Relaxed structures: HfVSi

The amount of Zr in HfVSi was varied, by putting it in place of one Hf atom in cells of 24 and 12 atoms. In each cell the atoms and the lattice relaxed.

HfVSi (P4/nmm), relaxed in PBEsol (Quantum ESPRESSO):
{"group": "P4/nmm", "origin": 2, "cell": {"a": 3.624, "c": 7.106}, "sites": [["Hf", "2c", 0.25, 0.25, 0.3606], ["Si", "2c", 0.25, 0.25, 0.7528], ["V", "2a", 0.25, 0.75, 0]]}

HfVSi (P4/nmm), relaxed in rev-vdW-DF2 (CP2K):
{"group": "P4/nmm", "origin": 2, "cell": {"a": 3.648, "c": 7.152}, "sites": [["Hf", "2c", 0.25, 0.25, 0.3608], ["Si", "2c", 0.25, 0.25, 0.7523], ["V", "2a", 0.25, 0.75, 0]]}

Zr substituting for Hf in HfVSi (P4/nmm), 12.5% Zr, relaxed in r2SCAN (VASP):
{"group": "I4mm", "cell": {"a": 7.298, "c": 14.31}, "sites": [["Hf", "2a", 0, 0, 0.9306], ["Hf", "4b", 0, 0.5, 0.4301], ["Hf", "8c", 0.2497, 0.2497, 0.0699], ["Si", "2a", 0, 0, 0.1267], ["Si", "2a", 0, 0, 0.6271], ["Si", "4b", 0, 0.5, 0.1261], ["Si", "8c", 0.2493, 0.2493, 0.8735], ["V", "8d", 0, 0.2502, 0.75], ["V", "8d", 0, 0.2507, 0.2498], ["Zr", "2a", 0, 0, 0.4305]]}

Zr substituting for Hf in HfVSi (P4/nmm), 12.5% Zr, relaxed in PBEsol (Quantum ESPRESSO):
{"group": "I4mm", "cell": {"a": 7.253, "c": 14.23}, "sites": [["Hf", "2a", 0, 0, 0.9305], ["Hf", "4b", 0, 0.5, 0.4301], ["Hf", "8c", 0.2498, 0.2498, 0.0699], ["Si", "2a", 0, 0, 0.1266], ["Si", "2a", 0, 0, 0.6268], ["Si", "4b", 0, 0.5, 0.1261], ["Si", "8c", 0.2496, 0.2496, 0.8736], ["V", "8d", 0, 0.2502, 0.75], ["V", "8d", 0, 0.2506, 0.2498], ["Zr", "2a", 0, 0, 0.4304]]}

Zr substituting for Hf in HfVSi (P4/nmm), 12.5% Zr, relaxed in rev-vdW-DF2 (CP2K):
{"group": "I4mm", "cell": {"a": 7.302, "c": 14.323}, "sites": [["Hf", "2a", 0, 0, 0.9306], ["Hf", "4b", 0, 0.5, 0.4301], ["Hf", "8c", 0.2499, 0.2499, 0.0697], ["Si", "2a", 0, 0, 0.1263], ["Si", "2a", 0, 0, 0.6268], ["Si", "4b", 0, 0.5, 0.1259], ["Si", "8c", 0.2495, 0.2495, 0.8738], ["V", "8d", 0, 0.2503, 0.75], ["V", "8d", 0, 0.2505, 0.2499], ["Zr", "2a", 0, 0, 0.4307]]}

Zr substituting for Hf in HfVSi (P4/nmm), 25% Zr, relaxed in r2SCAN (VASP):
12
Lattice="-3.6535 3.6535 0 -3.6535 -3.6535 0 3.6535 0 7.168" pbc="T T T"
Si -5.48 0 1.764
Si -1.827 0 1.764
Zr -3.653 -1.827 2.59
Hf -3.653 1.827 2.58
Hf -1.827 0 4.59
Hf 1.827 0 4.59
Si 0 -1.827 5.399
Si 0 1.827 5.405
V 0 0.002 7.165
V -1.825 1.827 7.165
V 1.825 1.827 7.165
V 0 3.651 7.165

Zr substituting for Hf in HfVSi (P4/nmm), 25% Zr, relaxed in PBEsol (Quantum ESPRESSO):
12
Lattice="-3.6299 3.6299 0 -3.6299 -3.6299 0 3.6299 0 7.1264" pbc="T T T"
Si -5.445 0 1.757
Si -1.815 0 1.757
Zr -3.63 -1.815 2.572
Hf -3.63 1.815 2.565
Hf -1.815 0 4.562
Hf 1.815 0 4.562
Si 0 -1.815 5.368
Si 0 1.815 5.37
V 0 0.002 7.124
V -1.813 1.815 7.124
V 1.813 1.815 7.124
V 0 3.628 7.124

Zr substituting for Hf in HfVSi (P4/nmm), 25% Zr, relaxed in rev-vdW-DF2 (CP2K):
12
Lattice="-3.6546 3.6546 0 -3.6546 -3.6546 0 3.6546 0 7.1733" pbc="T T T"
Si -5.482 0 1.772
Si -1.827 0 1.772
Zr -3.655 -1.827 2.593
Hf -3.655 1.827 2.582
Hf -1.827 0 4.59
Hf 1.827 0 4.59
Si 0 -1.827 5.399
Si 0 1.827 5.402
V 0 0.002 7.172
V -1.826 1.827 7.172
V 1.826 1.827 7.172
V 0 3.653 7.172
